Relaxed structures: NiGe

A uniaxial stress strained NiGe along [001]. Positive strain is tensile. The atoms and the rest of the lattice relaxed, so that the only stress is the imposed one.

NiGe (Pnma), -0.5% uniaxial strain along [001], relaxed in LDA (GPAW):
{"group": "Pnma", "cell": {"a": 5.242, "b": 3.435, "c": 5.645}, "sites": [["Ge", "4c", 0.1896, 0.25, 0.4094], ["Ni", "4c", 0.0073, 0.25, 0.8104]]}

NiGe (Pnma), -1% uniaxial strain along [001], relaxed in LDA (GPAW):
{"group": "Pnma", "cell": {"a": 5.25, "b": 3.441, "c": 5.616}, "sites": [["Ge", "4c", 0.1893, 0.25, 0.4086], ["Ni", "4c", 0.0076, 0.25, 0.8109]]}

NiGe (Pnma), -1.5% uniaxial strain along [001], relaxed in LDA (GPAW):
{"group": "Pnma", "cell": {"a": 5.258, "b": 3.447, "c": 5.588}, "sites": [["Ge", "4c", 0.1889, 0.25, 0.4078], ["Ni", "4c", 0.0079, 0.25, 0.8115]]}

NiGe (Pnma), -1.5% uniaxial strain along [001], other dimensions held, relaxed in LDA (GPAW):
{"group": "Pnma", "cell": {"a": 5.235, "b": 3.429, "c": 5.588}, "sites": [["Ge", "4c", 0.1885, 0.25, 0.4084], ["Ni", "4c", 0.0081, 0.25, 0.8117]]}
